Relaxed structures: SiIn

In SiIn, every In atom was replaced by Ge or Pb. Each began in the structure of SiIn, and the atoms and the lattice relaxed within its symmetry.

SiPb (P63mc), relaxed in PBE (GPAW):
{"group": "P6_3mc", "cell": {"a": 4.419, "c": 7.264}, "sites": [["Pb", "2b", "1/3", "2/3", 0.0005], ["Si", "2b", "1/3", "2/3", 0.3755]]}

SiPb (P63mc), held on the lattice of SiIn, relaxed in PBE (GPAW):
{"group": "P6_3mc", "cell": {"a": 4.064, "c": 7.669}, "sites": [["Pb", "2b", "1/3", "2/3", 0.0123], ["Si", "2b", "1/3", "2/3", 0.3637]]}
